Relaxed structures: Pd4AuCuSn4

In Pd4AuCuSn4, every Cu atom was replaced by Ni or Ag. Each began in the structure of Pd4AuCuSn4, and the atoms and the lattice relaxed within its symmetry.

Pd4AuCuSn4 (Pm), relaxed in BEEF-vdW (VASP):
{"group": "Pm", "cell": {"a": 5.68, "b": 4.544, "c": 7.811, "beta": 90.11}, "sites": [["Au", "1b", 0.9771, 0.5, 0.33], ["Cu", "1a", 0.9949, 0, 0.8312], ["Pd", "1a", 0.2228, 0, 0.1614], ["Pd", "1a", 0.51, 0, 0.8315], ["Pd", "1b", 0.2123, 0.5, 0.671], ["Pd", "1b", 0.4894, 0.5, 0.3383], ["Sn", "1a", 0.311, 0, 0.5019], ["Sn", "1a", 0.7356, 0, 0.1599], ["Sn", "1b", 0.3119, 0.5, 0.9997], ["Sn", "1b", 0.735, 0.5, 0.6749]]}

Pd4AuCuSn4 (Pm), relaxed in r2SCAN+rVV10 (our DFT code):
{"group": "Pm", "cell": {"a": 5.513, "b": 4.438, "c": 7.631, "beta": 90.91}, "sites": [["Au", "1b", 0.9796, 0.5, 0.3199], ["Cu", "1a", 0.997, 0, 0.8314], ["Pd", "1a", 0.2356, 0, 0.1619], ["Pd", "1a", 0.5114, 0, 0.8328], ["Pd", "1b", 0.2093, 0.5, 0.6691], ["Pd", "1b", 0.4919, 0.5, 0.3469], ["Sn", "1a", 0.3006, 0, 0.5033], ["Sn", "1a", 0.741, 0, 0.1596], ["Sn", "1b", 0.3003, 0.5, 0.9984], ["Sn", "1b", 0.7332, 0.5, 0.6767]]}

Pd4AuNiSn4 (Pm), relaxed in PBEsol (our DFT code):
{"group": "Pm", "cell": {"a": 5.428, "b": 4.333, "c": 7.799, "beta": 93.62}, "sites": [["Au", "1b", 0.9682, 0.5, 0.6282], ["Ni", "1a", 0.0058, 0, 0.1548], ["Pd", "1a", 0.2103, 0, 0.8304], ["Pd", "1a", 0.5063, 0, 0.1712], ["Pd", "1b", 0.268, 0.5, 0.3393], ["Pd", "1b", 0.4918, 0.5, 0.7065], ["Sn", "1a", 0.3258, 0, 0.5084], ["Sn", "1a", 0.7276, 0, 0.8626], ["Sn", "1b", 0.2238, 0.5, 0.0095], ["Sn", "1b", 0.7723, 0.5, 0.2892]]}

Pd4AuNiSn4 (Pm), relaxed in r2SCAN+rVV10 (our DFT code):
{"group": "Pm", "cell": {"a": 5.449, "b": 4.33, "c": 7.824, "beta": 93.66}, "sites": [["Au", "1b", 0.9659, 0.5, 0.6254], ["Ni", "1a", 0.0055, 0, 0.1533], ["Pd", "1a", 0.2081, 0, 0.8307], ["Pd", "1a", 0.5079, 0, 0.1711], ["Pd", "1b", 0.2704, 0.5, 0.3401], ["Pd", "1b", 0.4925, 0.5, 0.7086], ["Sn", "1a", 0.3233, 0, 0.5095], ["Sn", "1a", 0.7271, 0, 0.8627], ["Sn", "1b", 0.2251, 0.5, 0.0108], ["Sn", "1b", 0.7743, 0.5, 0.2876]]}

Pd4AuNiSn4 (Pm), relaxed in HSE06 (our DFT code):
{"group": "Pm", "cell": {"a": 5.487, "b": 4.334, "c": 7.828, "beta": 93.64}, "sites": [["Au", "1b", 0.967, 0.5, 0.6274], ["Ni", "1a", 0.0017, 0, 0.1511], ["Pd", "1a", 0.2108, 0, 0.8302], ["Pd", "1a", 0.5059, 0, 0.1718], ["Pd", "1b", 0.266, 0.5, 0.3408], ["Pd", "1b", 0.4925, 0.5, 0.708], ["Sn", "1a", 0.3313, 0, 0.509], ["Sn", "1a", 0.7287, 0, 0.864], ["Sn", "1b", 0.224, 0.5, 0.0112], ["Sn", "1b", 0.7721, 0.5, 0.2864]]}

Pd4AuAgSn4 (Pm), relaxed in PBEsol (our DFT code):
{"group": "Pm", "cell": {"a": 5.586, "b": 4.464, "c": 7.656, "beta": 90.37}, "sites": [["Ag", "1a", 0.9874, 0, 0.8328], ["Au", "1b", 0.9807, 0.5, 0.325], ["Pd", "1a", 0.2296, 0, 0.1655], ["Pd", "1a", 0.4982, 0, 0.8333], ["Pd", "1b", 0.2168, 0.5, 0.6668], ["Pd", "1b", 0.4914, 0.5, 0.3397], ["Sn", "1a", 0.3114, 0, 0.5019], ["Sn", "1a", 0.7361, 0, 0.1685], ["Sn", "1b", 0.3173, 0.5, 0.0001], ["Sn", "1b", 0.7311, 0.5, 0.6664]]}

Pd4AuAgSn4 (Pm), relaxed in BEEF-vdW (VASP):
{"group": "Pm", "cell": {"a": 5.774, "b": 4.574, "c": 7.858, "beta": 90.15}, "sites": [["Ag", "1a", 0.9861, 0, 0.8331], ["Au", "1b", 0.9782, 0.5, 0.3276], ["Pd", "1a", 0.2234, 0, 0.1653], ["Pd", "1a", 0.4978, 0, 0.8327], ["Pd", "1b", 0.2147, 0.5, 0.6674], ["Pd", "1b", 0.4903, 0.5, 0.3376], ["Sn", "1a", 0.3204, 0, 0.5013], ["Sn", "1a", 0.7328, 0, 0.1695], ["Sn", "1b", 0.327, 0.5, 0.0002], ["Sn", "1b", 0.7293, 0.5, 0.6652]]}

Pd4AuAgSn4 (Pm), relaxed in r2SCAN+rVV10 (our DFT code):
{"group": "Pm", "cell": {"a": 5.609, "b": 4.468, "c": 7.658, "beta": 90.48}, "sites": [["Ag", "1a", 0.9874, 0, 0.8331], ["Au", "1b", 0.9797, 0.5, 0.3217], ["Pd", "1a", 0.2309, 0, 0.1657], ["Pd", "1a", 0.4997, 0, 0.8337], ["Pd", "1b", 0.2136, 0.5, 0.6664], ["Pd", "1b", 0.4918, 0.5, 0.3415], ["Sn", "1a", 0.3129, 0, 0.5024], ["Sn", "1a", 0.7358, 0, 0.1692], ["Sn", "1b", 0.3186, 0.5, 0.9999], ["Sn", "1b", 0.7296, 0.5, 0.6663]]}

Pd4AuAgSn4 (Pm), relaxed in HSE06 (our DFT code):
{"group": "Pm", "cell": {"a": 5.638, "b": 4.48, "c": 7.685, "beta": 90.41}, "sites": [["Ag", "1a", 0.9859, 0, 0.8334], ["Au", "1b", 0.9796, 0.5, 0.3226], ["Pd", "1a", 0.2316, 0, 0.166], ["Pd", "1a", 0.4977, 0, 0.8333], ["Pd", "1b", 0.2161, 0.5, 0.6665], ["Pd", "1b", 0.4912, 0.5, 0.3407], ["Sn", "1a", 0.3146, 0, 0.5022], ["Sn", "1a", 0.7342, 0, 0.17], ["Sn", "1b", 0.3199, 0.5, 0], ["Sn", "1b", 0.7291, 0.5, 0.6652]]}
